Monoclinic TiWTaC3 from first principles

This crystal was derived from TiWTaC3 (Imm2; itself made from TaC by substitution) by rearranging the Ti and Ta atoms into a pattern of space group C2/m.

How was it computed?
PBEsol: plane-wave DFT (GPAW), gave the structure
PET-OMat-S: machine-learned potential, relaxed for itself

Computing times, on virtual CPUs of a shared server
Method | k-points | One run
PBEsol (GPAW) | 7×6×7 | 2.2 min on 6 CPUs
r2SCAN (VASP) | 7×6×7 | not given
PET-OMat-S | n/a | under 1 s on 1 CPU
One run is the wall time to compute the 12-atom cell from scratch, at fixed geometry with those k-points, plus any analysis of its bands, orbitals and charges, which differs between methods.

The density of states is a broadened average over interpolated bands, and can be 20% or more from the value at the Fermi level itself. The formation energy's elemental references include diamond-cubic C. The k-mesh alone can make changes of about 3% in the density of states, so its trend here is hardly resolved.

Where are the atoms?
Monoclinic, C2/m (No. 12), with a = 5.334 Å, b = 9.259 Å, c = 5.333 Å, β = 109.5°
C 8j (0.250, 0.333, 0.245), 4i (0.245, 0, 0.246)
Ti 4g (0, 0.166, 0)
Ta 4h (0, 0.332, 1/2)
W 2c (0, 0, 1/2), 2b (0, 1/2, 0)

What is known of its stability?
At 0 K, PET-OMat-S finds it unstable, with imaginary vibration at the zone centre (down to 93i cm⁻¹). In PBEsol another ordering, of space group C2/c, lies 4 meV/atom lower.

What does the calculation predict?
Formation energy (eV/atom): PBEsol gives −0.555, PET-OMat-S gives −0.506
Volume per atom (Å³): PBEsol gives 10.35, PET-OMat-S gives 10.63
Bulk modulus (GPa): PET-OMat-S gives 302
Density of states within 0.4 eV of E_F (states/eV per atom): PBEsol gives 0.35

It has no band gap in PBEsol.